Relaxed structures: Zn2SnGeO6

Biaxial strain was applied to Zn2SnGeO6 in the (10-10) plane. Positive strain is tensile. The atoms and the rest of the lattice relaxed, so that the only stress is the imposed one.

Zn2SnGeO6 (R3), -0.8% biaxial strain in the (10-10) plane, relaxed in PBEsol (VASP):
10
Lattice="-2.5598 4.4908 1.5 2.5598 4.4908 1.5 0 4.4905 -2.9994" pbc="T T T"
O 0.669 5.803 -1.508
O -0.797 7.971 -1.272
O 1.488 7.974 -0.065
Zn -0.007 2.928 0.005
Ge 0.001 6.736 -0.004
Zn 0.006 9.708 0.006
Sn -0.003 13.434 -0.004
O -1.62 5.798 0.165
O 0.951 5.807 1.344
O -0.688 7.977 1.335

Zn2SnGeO6 (R3), +0.8% biaxial strain in the (10-10) plane, relaxed in PBEsol (VASP):
10
Lattice="-2.601 4.5628 1.4793 2.6011 4.5628 1.4795 -0.0001 4.5637 -2.9614" pbc="T T T"
O 0.68 5.901 -1.49
O -0.812 8.106 -1.259
O 1.507 8.103 -0.065
Zn 0.007 2.955 -0.006
Ge -0.001 6.851 0.002
Zn -0.005 9.854 -0.008
Sn 0.003 13.656 0.002
O -1.65 5.905 0.164
O 0.969 5.898 1.322
O -0.698 8.1 1.323

Zn2SnGeO6 (R3), +1.6% biaxial strain in the (10-10) plane, relaxed in PBEsol (VASP):
10
Lattice="-2.6216 4.5984 1.4682 2.6219 4.5984 1.4686 -0.0003 4.6011 -2.9451" pbc="T T T"
O 0.685 5.951 -1.483
O -0.818 8.175 -1.255
O 1.517 8.169 -0.068
Zn 0.013 2.967 -0.013
Ge -0.001 6.909 0.003
Zn -0.01 9.927 -0.018
Sn 0.005 13.766 0
O -1.665 5.958 0.162
O 0.978 5.945 1.311
O -0.704 8.16 1.315

Zn2SnGeO6 (R3), +1.6% biaxial strain in the (10-10) plane, other dimensions held, relaxed in PBEsol (VASP):
10
Lattice="-2.6217 4.5993 1.4898 2.6217 4.5993 1.4898 0 4.5993 -2.9796" pbc="T T T"
O 0.684 5.95 -1.499
O -0.819 8.171 -1.265
O 1.52 8.168 -0.065
Zn 0.008 2.974 -0.006
Ge -0.001 6.907 0.004
Zn -0.006 9.928 -0.007
Sn 0.003 13.765 0.005
O -1.664 5.954 0.167
O 0.976 5.946 1.332
O -0.702 8.165 1.333
